Computed properties of KSnFBr2 (P21/m)

The starting structure is a calculated one from the Alexandria database (agm005000945).

How was it computed?
The geometry is from HSE06+D3 (VASP, 520 eV cutoff) under symmetry constraints. Values from r2SCAN+D3(BJ) (our DFT code) and the machine-learned potential PET-MAD-S 1.6+D3(BJ) follow a separate relaxation.

Computing times, on virtual CPUs of a shared AMD EPYC server
Method | k-points | One run
HSE06+D3 (VASP) | 2×4×2 | not given
r2SCAN+D3(BJ) (our DFT code) | 4×6×3 | 61 s on 1 CPU
SCAN (VASP) | 4×6×3 | not given
HSE12s (VASP) | 2×3×2 | not given
PET-MAD-S 1.6+D3(BJ) | n/a | under 1 s on 1 CPU
One run is the wall time to compute the 10-atom cell from scratch, at fixed geometry with those k-points, plus any analysis of its bands, orbitals and charges, which differs between methods. Semilocal runs correct the energies, forces and stresses of HSE06+D3 (VASP) for a coarse k-mesh, and a single run's time leaves them out.

The formation energy's elemental references include the Br2 molecule. HSE06+D3 (VASP): In tests on layered crystals, this functional mostly had a layer's own lattice within 1%, but put the layers 2 to 3% too far apart. The HSE06+D3 k-mesh is coarse, which can put its gap about 0.05 eV off.

Where are the atoms?
{"space_group": "P21/m (No. 11)", "abc_angstrom": [7.937, 4.276, 8.788], "angles": [90, 108.77, 90], "sites": [["F", "2e", 0.1825, 0.25, 0.5955], ["K", "2e", 0.1674, 0.75, 0.3972], ["Br", "2e", 0.878, 0.25, 0.1307], ["Br", "2e", 0.4542, 0.25, 0.2927], ["Sn", "2e", 0.3569, 0.25, 0.8281]]}

What is known of its stability?
At 0 K, rVV10 in our DFT code finds no imaginary vibration at the zone centre.

What does the calculation predict?
Property | Method and value
Band gap (eV) | HSE06+D3 gives 3.69, r2SCAN+D3(BJ) gives 3.27
Formation energy (eV/atom) | r2SCAN+D3(BJ) gives −1.925, PET-MAD-S 1.6+D3(BJ) gives −1.930
Volume per atom (Å³) | HSE06+D3 gives 28.24, r2SCAN+D3(BJ) gives 27.11, PET-MAD-S 1.6+D3(BJ) gives 26.90
Bulk modulus (GPa) | PET-MAD-S 1.6+D3(BJ) gives 18
Harmonic-mean electron mass (m_e) | r2SCAN+D3(BJ) gives 0.581
Harmonic-mean hole mass (m_e) | r2SCAN+D3(BJ) gives 1.00

In HSE06+D3 the conduction edge is mainly Sn p.